Relaxed structures: PdIn

In PdIn, one Pd atom in 16 was replaced by Pt or Au. All runs used one cell of 32 atoms, in which the atoms and the lattice relaxed.

Pt substituting for Pd in PdIn (Pm-3m), 1 in 16, relaxed in r2SCAN (VASP):
{"group": "Fm-3m", "cell": {"a": 13.094}, "sites": [["In", "32f", 0.1248, 0.1248, 0.1248], ["In", "32f", 0.1252, 0.1252, 0.3748], ["Pd", "4b", 0, 0, 0.5], ["Pd", "8c", 0.25, 0.25, 0.25], ["Pd", "24d", 0, 0.25, 0.25], ["Pd", "24e", 0, 0, 0.2524], ["Pt", "4a", 0, 0, 0]]}

Pt substituting for Pd in PdIn (Pm-3m), 1 in 16, relaxed in PBEsol (VASP):
{"group": "Fm-3m", "cell": {"a": 13.002}, "sites": [["In", "32f", 0.125, 0.125, 0.125], ["In", "32f", 0.1251, 0.1251, 0.3749], ["Pd", "4b", 0, 0, 0.5], ["Pd", "8c", 0.25, 0.25, 0.25], ["Pd", "24d", 0, 0.25, 0.25], ["Pd", "24e", 0, 0, 0.2517], ["Pt", "4a", 0, 0, 0]]}

Au substituting for Pd in PdIn (Pm-3m), 1 in 16, relaxed in r2SCAN (VASP):
{"group": "Fm-3m", "cell": {"a": 13.127}, "sites": [["Au", "4a", 0, 0, 0], ["In", "32f", 0.1246, 0.1246, 0.3754], ["In", "32f", 0.1268, 0.1268, 0.1268], ["Pd", "4b", 0, 0, 0.5], ["Pd", "8c", 0.25, 0.25, 0.25], ["Pd", "24d", 0, 0.25, 0.25], ["Pd", "24e", 0, 0, 0.251]]}

Au substituting for Pd in PdIn (Pm-3m), 1 in 16, relaxed in PBEsol (VASP):
{"group": "Fm-3m", "cell": {"a": 13.035}, "sites": [["Au", "4a", 0, 0, 0], ["In", "32f", 0.1246, 0.1246, 0.3754], ["In", "32f", 0.1268, 0.1268, 0.1268], ["Pd", "4b", 0, 0, 0.5], ["Pd", "8c", 0.25, 0.25, 0.25], ["Pd", "24d", 0, 0.25, 0.25], ["Pd", "24e", 0, 0, 0.2505]]}
